Relaxed structures: SrPt3Ga4

In SrPt3Ga4, every Sr atom was replaced by Ca, Ba or La. Each began in the structure of SrPt3Ga4, and the atoms and the lattice relaxed within its symmetry.

SrPt3Ga4 (P4/mmm), relaxed in PBEsol (our DFT code):
{"group": "P4/mmm", "cell": {"a": 4.244, "c": 8.348}, "sites": [["Ga", "4i", 0, 0.5, 0.3264], ["Pt", "1b", 0, 0, 0.5], ["Pt", "2h", 0.5, 0.5, 0.1618], ["Sr", "1a", 0, 0, 0]]}

SrPt3Ga4 (P4/mmm), relaxed in LDA (GPAW):
{"group": "P4/mmm", "cell": {"a": 4.219, "c": 8.249}, "sites": [["Ga", "4i", 0, 0.5, 0.326], ["Pt", "1b", 0, 0, 0.5], ["Pt", "2h", 0.5, 0.5, 0.1619], ["Sr", "1a", 0, 0, 0]]}

SrPt3Ga4 (P4/mmm), relaxed in N12 (VASP):
{"group": "P4/mmm", "cell": {"a": 4.24, "c": 8.374}, "sites": [["Ga", "4i", 0, 0.5, 0.3268], ["Pt", "1b", 0, 0, 0.5], ["Pt", "2h", 0.5, 0.5, 0.1624], ["Sr", "1a", 0, 0, 0]]}

SrPt3Ga4 (P4/mmm), relaxed in HSE06 (our DFT code):
{"group": "P4/mmm", "cell": {"a": 4.285, "c": 8.37}, "sites": [["Ga", "4i", 0, 0.5, 0.3286], ["Pt", "1b", 0, 0, 0.5], ["Pt", "2h", 0.5, 0.5, 0.1666], ["Sr", "1a", 0, 0, 0]]}

CaPt3Ga4 (P4/mmm), relaxed in LDA (GPAW):
{"group": "P4/mmm", "cell": {"a": 4.103, "c": 8.457}, "sites": [["Ca", "1a", 0, 0, 0], ["Ga", "4i", 0, 0.5, 0.3228], ["Pt", "1b", 0, 0, 0.5], ["Pt", "2h", 0.5, 0.5, 0.1542]]}

CaPt3Ga4 (P4/mmm), relaxed in N12 (VASP):
{"group": "P4/mmm", "cell": {"a": 4.111, "c": 8.615}, "sites": [["Ca", "1a", 0, 0, 0], ["Ga", "4i", 0, 0.5, 0.3232], ["Pt", "1b", 0, 0, 0.5], ["Pt", "2h", 0.5, 0.5, 0.1541]]}

CaPt3Ga4 (P4/mmm), relaxed in r2SCAN (our DFT code):
{"group": "P4/mmm", "cell": {"a": 4.155, "c": 8.542}, "sites": [["Ca", "1a", 0, 0, 0], ["Ga", "4i", 0, 0.5, 0.3233], ["Pt", "1b", 0, 0, 0.5], ["Pt", "2h", 0.5, 0.5, 0.156]]}

CaPt3Ga4 (P4/mmm), relaxed in HSE06 (our DFT code):
{"group": "P4/mmm", "cell": {"a": 4.196, "c": 8.459}, "sites": [["Ca", "1a", 0, 0, 0], ["Ga", "4i", 0, 0.5, 0.325], ["Pt", "1b", 0, 0, 0.5], ["Pt", "2h", 0.5, 0.5, 0.1602]]}

BaPt3Ga4 (P4/mmm), relaxed in LDA (GPAW):
{"group": "P4/mmm", "cell": {"a": 4.305, "c": 8.205}, "sites": [["Ba", "1a", 0, 0, 0], ["Ga", "4i", 0, 0.5, 0.3304], ["Pt", "1b", 0, 0, 0.5], ["Pt", "2h", 0.5, 0.5, 0.1706]]}

BaPt3Ga4 (P4/mmm), relaxed in N12 (VASP):
{"group": "P4/mmm", "cell": {"a": 4.332, "c": 8.311}, "sites": [["Ba", "1a", 0, 0, 0], ["Ga", "4i", 0, 0.5, 0.3308], ["Pt", "1b", 0, 0, 0.5], ["Pt", "2h", 0.5, 0.5, 0.1715]]}

BaPt3Ga4 (P4/mmm), relaxed in r2SCAN (our DFT code):
{"group": "P4/mmm", "cell": {"a": 4.378, "c": 8.315}, "sites": [["Ba", "1a", 0, 0, 0], ["Ga", "4i", 0, 0.5, 0.3329], ["Pt", "1b", 0, 0, 0.5], ["Pt", "2h", 0.5, 0.5, 0.1782]]}

BaPt3Ga4 (P4/mmm), relaxed in HSE06 (our DFT code):
{"group": "P4/mmm", "cell": {"a": 4.342, "c": 8.462}, "sites": [["Ba", "1a", 0, 0, 0], ["Ga", "4i", 0, 0.5, 0.3353], ["Pt", "1b", 0, 0, 0.5], ["Pt", "2h", 0.5, 0.5, 0.1756]]}

LaPt3Ga4 (P4/mmm), relaxed in LDA (GPAW):
{"group": "P4/mmm", "cell": {"a": 4.189, "c": 8.302}, "sites": [["Ga", "4i", 0, 0.5, 0.3269], ["La", "1a", 0, 0, 0], ["Pt", "1b", 0, 0, 0.5], ["Pt", "2h", 0.5, 0.5, 0.1595]]}

LaPt3Ga4 (P4/mmm), relaxed in N12 (VASP):
{"group": "P4/mmm", "cell": {"a": 4.221, "c": 8.35}, "sites": [["Ga", "4i", 0, 0.5, 0.3266], ["La", "1a", 0, 0, 0], ["Pt", "1b", 0, 0, 0.5], ["Pt", "2h", 0.5, 0.5, 0.1602]]}

LaPt3Ga4 (P4/mmm), relaxed in r2SCAN (our DFT code):
{"group": "P4/mmm", "cell": {"a": 4.25, "c": 8.383}, "sites": [["Ga", "4i", 0, 0.5, 0.3284], ["La", "1a", 0, 0, 0], ["Pt", "1b", 0, 0, 0.5], ["Pt", "2h", 0.5, 0.5, 0.1625]]}

LaPt3Ga4 (P4/mmm), relaxed in HSE06 (our DFT code):
{"group": "P4/mmm", "cell": {"a": 4.263, "c": 8.357}, "sites": [["Ga", "4i", 0, 0.5, 0.3284], ["La", "1a", 0, 0, 0], ["Pt", "1b", 0, 0, 0.5], ["Pt", "2h", 0.5, 0.5, 0.1621]]}

CaPt3Ga4 (P4/mmm), held on the lattice of SrPt3Ga4, relaxed in PBEsol (our DFT code):
{"group": "P4/mmm", "cell": {"a": 4.244, "c": 8.348}, "sites": [["Ca", "1a", 0, 0, 0], ["Ga", "4i", 0, 0.5, 0.3232], ["Pt", "1b", 0, 0, 0.5], ["Pt", "2h", 0.5, 0.5, 0.1593]]}

CaPt3Ga4 (P4/mmm), held on the lattice of SrPt3Ga4, relaxed in LDA (GPAW):
{"group": "P4/mmm", "cell": {"a": 4.219, "c": 8.248}, "sites": [["Ca", "1a", 0, 0, 0], ["Ga", "4i", 0, 0.5, 0.323], ["Pt", "1b", 0, 0, 0.5], ["Pt", "2h", 0.5, 0.5, 0.1593]]}

CaPt3Ga4 (P4/mmm), held on the lattice of SrPt3Ga4, relaxed in N12 (VASP):
{"group": "P4/mmm", "cell": {"a": 4.24, "c": 8.373}, "sites": [["Ca", "1a", 0, 0, 0], ["Ga", "4i", 0, 0.5, 0.3236], ["Pt", "1b", 0, 0, 0.5], ["Pt", "2h", 0.5, 0.5, 0.1598]]}

CaPt3Ga4 (P4/mmm), held on the lattice of SrPt3Ga4, relaxed in r2SCAN (our DFT code):
{"group": "P4/mmm", "cell": {"a": 4.298, "c": 8.275}, "sites": [["Ca", "1a", 0, 0, 0], ["Ga", "4i", 0, 0.5, 0.3236], ["Pt", "1b", 0, 0, 0.5], ["Pt", "2h", 0.5, 0.5, 0.163]]}

CaPt3Ga4 (P4/mmm), held on the lattice of SrPt3Ga4, relaxed in HSE06 (our DFT code):
{"group": "P4/mmm", "cell": {"a": 4.286, "c": 8.367}, "sites": [["Ca", "1a", 0, 0, 0], ["Ga", "4i", 0, 0.5, 0.3256], ["Pt", "1b", 0, 0, 0.5], ["Pt", "2h", 0.5, 0.5, 0.1636]]}
